Computed properties of Sr2CrNbO6 (C2/m)

The starting structure is a calculated one from the Alexandria database (agm002365013).

Method
VASP relaxed the cell in PBEsol, with PBE PAW potentials (O, Cr_pv, Sr_sv, Nb_sv), a 520 eV cutoff, Gaussian smearing of 0.02 eV. That geometry also served for the hybrid HSE06 (VASP) and r2SCAN (VASP).

Computing times, on virtual CPUs of a shared Intel Xeon server
Method | k-points | One run
PBEsol (VASP) | 6×6×6 | 4 min on 4 CPUs
r2SCAN (VASP) | 6×6×6 | 6 min on 6 CPUs
mTASK (VASP) | 6×6×6 | 5.1 min on 6 CPUs
HSE06 (VASP) | 3×3×3 | 10 min on 16 CPUs
RPA@r2SCAN (VASP) | n/a | 3.5 h on 16 CPUs
One run is the wall time to compute the 10-atom cell from scratch, at fixed geometry with those k-points, plus any analysis of its bands, orbitals and charges, which differs between methods. The RPA's time for a cell covers about twenty starts of its program, on the primitive cell and several k-meshes, which count as one run.

The spins were started parallel.

Structure
The crystal is monoclinic (C2/m). Its primitive cell in POSCAR format:
Sr2CrNbO6
1.0
4.7981 -2.7677 0.0058
4.7981 2.7677 0.0058
-3.2254 0 4.5253
O Cr Sr Nb
6 1 2 1
Direct
0.7513 0.7513 0.7877
0.2487 0.2487 0.2123
0.23 0.7328 0.7326
0.77 0.2672 0.2673
0.2672 0.77 0.2673
0.7328 0.23 0.7326
0 0 0
0.7496 0.7496 0.2508
0.2504 0.2504 0.7492
0.5 0.5 0.5

Properties
Property | Method and value
Band gap (eV) | PBEsol gives 0.43, HSE06 gives 3.12, r2SCAN gives 1.50
Formation energy (eV/atom) | PBEsol gives −2.870
Spin moment per atom (μB) | PBEsol gives 0.30, HSE06 gives 0.30, r2SCAN gives 0.30
Volume per atom (Å³) | PBEsol gives 12.03
Bulk modulus (GPa) | PBEsol gives 180

In PBEsol the valence edge is mainly Cr d and O p; the conduction edge is mainly Cr d and Nb d.

Experiment
A sample of this composition has been made, with a cell that fits Fm-3m (Choy et al., 1996).

Stability
At 0 K, PBEsol finds no imaginary vibration at the zone centre. In PBEsol an antiparallel order lies 86 meV per Cr atom lower and has a gap of 0.45 eV. The RPA's numerical error is about 5 meV per atom in a crystal with a clear gap and 15 in one without (40 in a magnetic metal), or at times three times that, so it doesn't resolve smaller differences. Its formation energies count from magnetic elements whose own energies can be 0.1 to 0.2 eV per atom off. Per Cr atom, the RPA's numerical error is 10 times as large. In RPA@r2SCAN (VASP), at the PBEsol geometry and so with some strain energy, this crystal's formation energy from the elements is −3.024 eV/atom, and a state without spin lies 1477 meV per Cr atom higher.